Tetragonal Ba2SrHf3O9 from first principles

Ba2SrHf3O9 was modelled from Ba2SrTi3O9 (Pmm2; itself made from BaTiO3 by substitution) by replacing Ti by Hf.

Structure relaxed by PBE in a DFT program. Also run on that structure: the hybrid HSE06 and r2SCAN. Relaxed separately: the machine-learned potential SevenNet-l3i5.

Computing times, on virtual CPUs of a shared Intel Xeon (Granite Rapids) server
Method | k-points | One run
PBE | 7×3×7 | 44 s on 1 CPU
r2SCAN | 7×3×7 | 4.1 min on 2 CPUs
HSE06 | 4×2×4 | 2.1 min on 6 CPUs
SevenNet-l3i5 | n/a | 1.3 s on 1 CPU
One run is the wall time to compute the 15-atom cell from scratch, at fixed geometry with those k-points, plus any analysis of its bands, orbitals and charges, which differs between methods.

The crystal is tetragonal (P4/mmm). Its primitive cell in extended XYZ format, in Å:
15
Lattice="0 0 4.1875 12.5628 0 0 0 4.1875 0" pbc="T T T"
O 10.529 3.886 2.094
O 0 3.886 0
O 10.529 1.792 0
O 2.034 3.886 2.094
O 4.175 3.886 0
O 2.034 1.792 0
O 6.281 3.886 2.094
O 8.388 3.886 0
O 6.281 1.792 0
Hf 10.503 3.886 0
Hf 2.06 3.886 0
Hf 6.281 3.886 0
Sr 0 1.792 2.094
Ba 4.169 1.792 2.094
Ba 8.394 1.792 2.094

Hf has 6 O at 2.06 to 2.11 Å.

Property | Method and value
Band gap (eV) | PBE gives 3.65, HSE06 gives 5.16, r2SCAN gives 4.18
Formation energy (eV/atom) | PBE gives −3.314, SevenNet-l3i5 gives −3.377
Volume per atom (Å³) | PBE gives 14.69, SevenNet-l3i5 gives 14.63
Bulk modulus (GPa) | SevenNet-l3i5 gives 160
Harmonic-mean electron mass (m_e) | PBE gives 0.489

In PBE the gap is indirect; the valence edge is mainly O p; the conduction edge is mainly Hf d.

At 0 K, SevenNet-l3i5 finds it unstable, with imaginary vibration in a supercell of 60 atoms (down to 80i cm⁻¹).